Crystal record: Ba3Al2WO9 (P-3m1)

This crystal was modelled from Ba3In2WO9 (P-3m1) by replacing In by Al.

We optimised the atoms and lattice with plane-wave r2SCAN in our DFT code, keeping the symmetry. We then ran the hybrid HSE06 (our DFT code) on the result. For comparison we relaxed it with PBEsol (our DFT code).

Computing times, on virtual CPUs of a shared AMD EPYC server
Method | k-points | One run
r2SCAN (our DFT code) | 5×5×4 | 39 s on 1 CPU
PBEsol (our DFT code) | 5×5×4 | 23 s on 1 CPU
r2SCAN+D3(BJ) (our DFT code) | 5×5×4 | 18 s on 1 CPU
HSE06 (our DFT code) | 3×3×2 | 40 s on 1 CPU
HISS+SOC (our DFT code) | 3×3×2 | 2.5 min on 2 CPUs
HSE06+BSE (VASP) | 5×5×4 | not given
One run is the wall time to compute the 15-atom cell from scratch, at fixed geometry with those k-points, plus any analysis of its bands, orbitals and charges, which differs between methods. The time of a method with +BSE in its name includes its semilocal bands and screening, but not the run whose gap it borrows.

Spin-orbit coupling is left out of the properties listed below, though the crystal holds W. For the thermal conductivity, force constants were fitted to randomly displaced supercells, with k-meshes of their own, for the phonons' Boltzmann equation with three-phonon, four-phonon and isotope scattering. The crystal is perfect, ordered and at its 0 K volume, and conduction and scattering by electrons are left out. With PBEsol, half of about 90 measured crystals came within a fifth and nine in ten within a factor of 1.7, not counting the softest and most anharmonic, for which no value is given. Heat that tunnels between modes is added, by Wigner's formula.

data_Ba3Al2WO9
_symmetry_space_group_name_H-M 'P-3m1'
_symmetry_Int_Tables_number 164
_cell_length_a 5.589
_cell_length_b 5.589
_cell_length_c 6.875
_cell_angle_alpha 90
_cell_angle_beta 90
_cell_angle_gamma 120
loop_
_atom_site_label
_atom_site_fract_x
_atom_site_fract_y
_atom_site_fract_z
O1 0 0.5 0
O2 0.3276 0.1638 0.3376
Al1 0.6667 0.3333 0.1407
Ba1 0 0 0
Ba2 0.3333 0.6667 0.3259
W1 0 0 0.5

Method | Band gap (eV) | Formation energy (eV/atom) | Volume per atom (Å³) | Mean lattice thermal conductivity at 300 K (W/(m K))
r2SCAN | 2.87 | −3.049 | 12.40 | n/a
HSE06 | 3.91 | n/a | n/a | n/a
PBEsol | 2.42 | −2.898 | 12.20 | 5.49

In r2SCAN the valence edge is mainly O p; the conduction edge is mainly W d and O p. Excitons were added by the Bethe-Salpeter equation (HSE06+BSE, in VASP), on r2SCAN bands moved rigidly to the gap of HSE06. In tests, such excitons' binding energies lay 10 to 90% above those of published calculations. The ions are held still. In a polar crystal their screening weakens the real binding, at times severalfold if it is well under 1 eV. The equation's k-mesh and limited bands can put its refractive index 5% off, or 10% near the absorption edge. HSE06's gap is often 1 to 3 eV too narrow in a wide-gap crystal, and about 1 eV in a thin film, which puts the excitons too low by as much, and an index up to 15% too high. In HSE06+BSE, the lowest direct exciton's binding energy is 0.80 eV and the mean refractive index at 589 nm is 2.14. The binding energy counts from the smallest direct gap, and that exciton is dark or weak.

At 0 K, r2SCAN finds no imaginary vibration at the zone centre.